Crystal record: VSn2TaTe7Se (Pm)

VSn2TaTe7Se was derived from VSn2TaSe8 (P2/m; itself made from SnSe2 by substitution) by replacing 87.5% of the Se by Te in an ordered pattern.

Method
We optimised the atoms and lattice with plane-wave r2SCAN+D3(BJ) in VASP, keeping the symmetry. For comparison we relaxed it with rev-vdW-DF2 (VASP).

Computing times, on virtual CPUs of a shared AMD EPYC server
Method | k-points | One run
r2SCAN+D3(BJ) (VASP) | 4×8×3 | not given
rev-vdW-DF2 (VASP) | 4×8×3 | not given
v2-sregTM (VASP) | 4×8×3 | not given
HSE06+D3(BJ) (VASP) | 3×5×2 | not given
PBEsol+DMFT (w2dynamics) | 10×6×4 | 23 min on 16 CPUs
One run is the wall time to compute the 12-atom cell from scratch, at fixed geometry with those k-points, plus any analysis of its bands, orbitals and charges, which differs between methods. DMFT's k-points and times are for primitive cells, which can have fewer atoms, and one run covers its bands and all the iterations of its loop.

The density of states is a broadened average over interpolated bands, and can be 20% or more from the value at the Fermi level itself.

Properties
Property | r2SCAN+D3(BJ) | rev-vdW-DF2
Formation energy (eV/atom) | −0.281 | −0.237
Volume per atom (Å³) | 29.09 | 28.48
Density of states within 0.4 eV of E_F (states/eV per atom) | 0.46 | 0.55

It has no band gap in r2SCAN+D3(BJ), and the states at the Fermi level are mainly V d and Te p. Dynamical mean-field theory (PBEsol+DMFT in w2dynamics; U = 4.9 eV and J = 0.64 eV on V d; a static U of 3 eV on Se p and 2 eV on Te p) describes the paramagnet at 600 K. Such results depend on U and J, and some true Mott insulators stay metals. The paramagnet is a Fermi liquid. It has a mass enhancement of 1.3 and unscreened d moments of up to 0.8 μB.

Stability
Its r2SCAN+D3(BJ) energy of mixing from VSn2TaSe8 and VSn2TaTe8 in the P2/m structure is +29 meV/atom.

Structure
The crystal is monoclinic (Pm). Its primitive cell in extended XYZ format, in Å:
12
Lattice="7.2594 0 0.1331 0 3.7664 0 0.2315 0 12.7696" pbc="T T T"
V 0.322 0 12.535
Te 5.987 1.883 4.841
Te 1.028 1.883 1.545
Te 6.335 1.883 11.206
Te 1.607 1.883 8.226
Te 2.594 0 4.749
Te 5.192 0 1.645
Te 4.857 0 8.216
Se 2.356 0 11.294
Sn 0.123 0 6.522
Sn 3.758 1.883 12.83
Ta 3.759 1.883 6.443